Computed properties of Hf7Ru (I4/mmm)

This crystal was derived from V7Ru (I4/mmm) by replacing V by Hf.

Method
The geometry is from r2SCAN (VASP, 500 eV cutoff) under symmetry constraints. Values from PBEsol (VASP), the machine-learned potential MACE-MPA-0 and LDA (GPAW) follow a separate relaxation.

Computing times, on virtual CPUs of a shared AMD EPYC server
Method | k-points | One run
r2SCAN (VASP) | 9×9×9 | not given
PBEsol (VASP) | 9×9×9 | not given
LDA (GPAW) | 9×9×9 | 4.7 min on 8 CPUs
TASK (VASP) | 9×9×9 | not given
rSCAN (VASP) | 9×9×9 | not given
MACE-MPA-0 | n/a | under 1 s on 1 CPU
One run is the wall time to compute the 8-atom cell from scratch, at fixed geometry with those k-points, plus any analysis of its bands, orbitals and charges, which differs between methods.

A machine-learned potential finds that this structure, once disturbed, distorts and gains at least 14 meV per atom. Optical values are for the mean permittivity over polarisations, from direct transitions, broadened by 0.1 eV or more, and lack excitons, local fields and phonons. They have a k-mesh of their own (14×14×14), which can leave them a few per cent off. Free electrons have Gaussian fillings of 0.2 eV here, and an assumed damping of 0.1 eV. In tests on known metals, the reflectance of orange or red light was typically 5 points off, but up to 30 in coloured ones such as copper and gold. In tests on known crystals, the index and extinction at 193 nm were typically 0.1 off, and at times 0.6.

Properties
Formation energy (eV/atom): r2SCAN gives −0.020, PBEsol gives −0.031, MACE-MPA-0 gives −0.059, LDA gives −0.039
Volume per atom (Å³): r2SCAN gives 20.53, PBEsol gives 19.91, MACE-MPA-0 gives 20.75, LDA gives 19.37
Reflectance at 589 nm (%): r2SCAN gives 57.1, PBEsol gives 59.7
Refractive index at 589 nm: r2SCAN gives 2.91, PBEsol gives 2.78
Extinction coefficient at 193 nm: r2SCAN gives 2.24, PBEsol gives 2.29
Bulk modulus (GPa): MACE-MPA-0 gives 120

It has no band gap in r2SCAN, and the states at the Fermi level are mainly Hf d and Hf p.

Stability
At 0 K, MACE-MPA-0 finds it unstable, with imaginary vibration in a supercell of 64 atoms (down to 28i cm⁻¹).

Structure
The crystal is tetragonal (I4/mmm). Its primitive cell in extended XYZ format, in Å:
8
Lattice="0 -4.8367 0 -4.8367 0 0 2.4184 -2.4184 -7.0201" pbc="T T T"
Hf 0 0 0
Hf -2.418 -2.418 -3.615
Hf 0 -4.837 -3.405
Hf -2.418 -4.837 -5.455
Hf 0 -2.418 -1.565
Hf 0 -2.418 -5.455
Hf -2.418 -4.837 -1.565
Ru -2.418 -2.418 0